Relaxed structures: H2CdGeO4

Biaxial strain was applied to H2CdGeO4 in the (001) plane. Positive strain is tensile. Indices refer to the conventional cell of the ordered crystal (Pm). The atoms and the rest of the lattice relaxed, so that the only stress is the imposed one.

H2CdGeO4 (Pm), -0.5% biaxial strain in the (001) plane, relaxed in PBEsol (GPAW) (doubtful):
{"group": "Pm", "cell": {"a": 4.554, "b": 3.018, "c": 5.165, "beta": 92.37}, "sites": [["Cd", "1b", 0.2665, 0.5, 0.4997], ["Ge", "1a", 0.7352, 0, 0.9996], ["H", "1a", 0.7785, 0, 0.4776], ["H", "1b", 0.2061, 0.5, 0.9923], ["O", "1a", 0.5734, 0, 0.6678], ["O", "1a", 0.9403, 0, 0.3274], ["O", "1b", 0.5023, 0.5, 0.1065], ["O", "1b", 0.9976, 0.5, 0.8931]]}

H2CdGeO4 (Pm), +0.5% biaxial strain in the (001) plane, relaxed in PBEsol (GPAW) (doubtful):
{"group": "Pm", "cell": {"a": 4.6, "b": 3.048, "c": 5.129, "beta": 92.8}, "sites": [["Cd", "1b", 0.2685, 0.5, 0.4996], ["Ge", "1a", 0.7339, 0, 0.0004], ["H", "1a", 0.7815, 0, 0.4779], ["H", "1b", 0.2004, 0.5, 0.9918], ["O", "1a", 0.5731, 0, 0.6659], ["O", "1a", 0.9422, 0, 0.3292], ["O", "1b", 0.5051, 0.5, 0.1063], ["O", "1b", 0.9952, 0.5, 0.8927]]}

H2CdGeO4 (Pm), +1% biaxial strain in the (001) plane, relaxed in PBEsol (GPAW) (doubtful):
{"group": "Pm", "cell": {"a": 4.623, "b": 3.063, "c": 5.11, "beta": 93.0}, "sites": [["Cd", "1b", 0.2694, 0.5, 0.4996], ["Ge", "1a", 0.7334, 0, 0.0008], ["H", "1a", 0.7827, 0, 0.4784], ["H", "1b", 0.1976, 0.5, 0.9916], ["O", "1a", 0.573, 0, 0.665], ["O", "1a", 0.9432, 0, 0.3301], ["O", "1b", 0.5065, 0.5, 0.1062], ["O", "1b", 0.9941, 0.5, 0.8924]]}

H2CdGeO4 (Pm), +1% biaxial strain in the (001) plane, other dimensions held, relaxed in PBEsol (GPAW) (doubtful):
{"group": "Pm", "cell": {"a": 4.623, "b": 3.063, "c": 5.145, "beta": 92.59}, "sites": [["Cd", "1b", 0.2703, 0.5, 0.5003], ["Ge", "1a", 0.7327, 0, 0.0007], ["H", "1a", 0.7842, 0, 0.4762], ["H", "1b", 0.1963, 0.5, 0.9918], ["O", "1a", 0.5729, 0, 0.6672], ["O", "1a", 0.9432, 0, 0.3283], ["O", "1b", 0.5061, 0.5, 0.1072], ["O", "1b", 0.9944, 0.5, 0.8924]]}
